Orthorhombic Nb2WGe6 from first principles

This crystal was modelled from V2WGe6 (C222; itself made from Ti2WSi6 by substitution) by replacing V by Nb.

Structure relaxed by PBE in the program VASP. Relaxed separately: the machine-learned potential PET-MAD-S 1.6 and LDA (GPAW).

Computing times, on virtual CPUs of a shared server
Method | k-points | One run
PBE (VASP) | 8×8×5 | not given
LDA (GPAW) | 8×8×5 | 2.7 min on 2 CPUs
r2SCAN (GPAW) | 8×8×5 | 5.4 min on 4 CPUs
PET-MAD-S 1.6 | n/a | under 1 s on 1 CPU
One run is the wall time to compute the 9-atom cell from scratch, at fixed geometry with those k-points, plus any analysis of its bands, orbitals and charges, which differs between methods.

The density of states is a broadened average over interpolated bands, and can be 20% or more from the value at the Fermi level itself.

data_Nb2WGe6
_symmetry_space_group_name_H-M 'C222'
_symmetry_Int_Tables_number 21
_cell_length_a 4.956
_cell_length_b 8.641
_cell_length_c 6.772
_cell_angle_alpha 90
_cell_angle_beta 90
_cell_angle_gamma 90
loop_
_atom_site_label
_atom_site_fract_x
_atom_site_fract_y
_atom_site_fract_z
Nb1 0.25 0.25 0.334
Ge1 0 0.1659 0
Ge2 0.2468 0.0814 0.6688
W1 0 0.5 0

Property | PBE | PET-MAD-S 1.6 | LDA
Formation energy (eV/atom) | −0.187 | −0.165 | −0.298
Volume per atom (Å³) | 16.11 | 15.73 | 15.19
Bulk modulus (GPa) | n/a | 145 | n/a
Density of states at E_F (states/eV per atom) | 0.34 | n/a | 0.32

It has no band gap in PBE, and the states at the Fermi level are mainly Nb d and W d.

At 0 K, PET-MAD-S 1.6 finds no imaginary vibration in a supercell of 72 atoms.